Relaxed structures: YB2

In YB2, one B atom in 16 was replaced by O or Cl. All runs used one cell of 24 atoms, in which the atoms and the lattice relaxed.

YB2 (P6/mmm), relaxed in r2SCAN (VASP):
{"group": "P6/mmm", "cell": {"a": 3.298, "c": 3.866}, "sites": [["B", "2d", "1/3", "2/3", 0.5], ["Y", "1a", 0, 0, 0]]}

YB2 (P6/mmm), relaxed in BEEF-vdW (VASP):
{"group": "P6/mmm", "cell": {"a": 3.291, "c": 3.857}, "sites": [["B", "2d", "1/3", "2/3", 0.5], ["Y", "1a", 0, 0, 0]]}

O substituting for B in YB2 (P6/mmm), 1 in 16, relaxed in r2SCAN (VASP):
24
Lattice="6.6604 -0.0099 0 -3.3388 5.7632 0 0 0 7.6555" pbc="T T T"
Y -0.016 0.036 0.046
Y -1.664 2.876 0.021
Y 1.619 2.867 0.046
B 4.589 0.681 1.911
B 1.771 0.892 1.911
O 0.483 1.636 1.911
B 3.314 1.859 1.911
B 3.351 3.815 1.911
B 0.024 4.321 1.911
B -1.634 4.835 1.911
B 1.658 4.793 1.911
Y -0.016 0.036 3.776
Y -1.664 2.876 3.801
Y 1.619 2.867 3.776
Y 3.301 0.009 3.976
B 1.585 1 5.739
B 5.029 0.986 5.739
B -0.022 1.927 5.739
B 3.304 1.995 5.739
B -0.021 3.787 5.739
B 3.302 3.844 5.739
B -1.757 4.776 5.739
B 1.692 4.773 5.739
Y 3.301 0.009 7.501

O substituting for B in YB2 (P6/mmm), 1 in 16, relaxed in PBEsol (VASP):
24
Lattice="6.5916 -0.0036 0 -3.2989 5.7067 0 0 0 7.5773" pbc="T T T"
Y -0.015 0.035 0.041
Y -1.637 2.843 0.023
Y 1.606 2.842 0.041
B 4.554 0.684 1.891
B 1.744 0.891 1.891
O 0.449 1.639 1.891
B 3.282 1.862 1.891
B 3.32 3.783 1.891
B 0.029 4.267 1.891
B 1.662 4.74 1.891
B -1.627 4.78 1.891
Y -0.015 0.035 3.742
Y 1.606 2.842 3.742
Y -1.637 2.843 3.759
Y 3.266 0.013 3.927
B 1.578 0.987 5.68
B 4.969 0.978 5.68
B -0.018 1.909 5.68
B 3.275 1.969 5.68
B -0.018 3.762 5.68
B 3.273 3.81 5.68
B -1.722 4.733 5.68
B 1.672 4.734 5.68
Y 3.266 0.013 7.432

O substituting for B in YB2 (P6/mmm), 1 in 16, relaxed in BEEF-vdW (VASP):
24
Lattice="6.6368 -0.004 0 -3.3219 5.7456 0 0 0 7.6574" pbc="T T T"
Y -0.016 0.029 0.035
Y -1.654 2.866 0.022
Y 1.622 2.866 0.035
B 4.578 0.687 1.911
B 1.76 0.894 1.911
O 0.463 1.644 1.911
B 3.302 1.865 1.911
B 3.341 3.809 1.911
B 0.027 4.303 1.911
B -1.631 4.819 1.911
B 1.663 4.778 1.911
Y -0.016 0.029 3.788
Y -1.654 2.866 3.801
Y 1.622 2.866 3.788
Y 3.289 0.012 3.974
B 1.585 0.995 5.74
B 5.006 0.987 5.74
B -0.019 1.922 5.74
B 3.299 1.986 5.74
B -0.019 3.783 5.74
B 3.297 3.835 5.74
B -1.737 4.761 5.74
B 1.687 4.765 5.74
Y 3.289 0.012 7.506

Cl substituting for B in YB2 (P6/mmm), 1 in 16, relaxed in r2SCAN (VASP):
{"group": "P-6m2", "cell": {"a": 6.699, "c": 7.824}, "sites": [["B", "1b", 0, 0, 0.5], ["B", "1e", "2/3", "1/3", 0], ["B", "1f", "2/3", "1/3", 0.5], ["B", "3j", 0.0015, 0.5007, 0], ["B", "3j", 0.2227, 0.4454, 0], ["B", "3k", 0.1591, 0.3183, 0.5], ["B", "3k", 0.5069, 0.0138, 0.5], ["Cl", "1a", 0, 0, 0], ["Y", "2h", "1/3", "2/3", 0.2824], ["Y", "6n", 0.3358, 0.1679, 0.2515]]}

Cl substituting for B in YB2 (P6/mmm), 1 in 16, relaxed in PBEsol (VASP):
{"group": "P-6m2", "cell": {"a": 6.623, "c": 7.725}, "sites": [["B", "1b", 0, 0, 0.5], ["B", "1e", "2/3", "1/3", 0], ["B", "1f", "2/3", "1/3", 0.5], ["B", "3j", 0.2129, 0.4258, 0], ["B", "3j", 0.5003, 0.0006, 0], ["B", "3k", 0.1615, 0.323, 0.5], ["B", "3k", 0.5048, 0.0097, 0.5], ["Cl", "1a", 0, 0, 0], ["Y", "2h", "1/3", "2/3", 0.2755], ["Y", "6n", 0.3353, 0.1677, 0.2519]]}

Cl substituting for B in YB2 (P6/mmm), 1 in 16, relaxed in BEEF-vdW (VASP):
{"group": "P-6m2", "cell": {"a": 6.678, "c": 7.82}, "sites": [["B", "1b", 0, 0, 0.5], ["B", "1e", "2/3", "1/3", 0], ["B", "1f", "2/3", "1/3", 0.5], ["B", "3j", 0.0006, 0.5003, 0], ["B", "3j", 0.2193, 0.4386, 0], ["B", "3k", 0.1601, 0.3201, 0.5], ["B", "3k", 0.506, 0.0121, 0.5], ["Cl", "1a", 0, 0, 0], ["Y", "2h", "1/3", "2/3", 0.2801], ["Y", "6n", 0.3363, 0.1682, 0.2525]]}
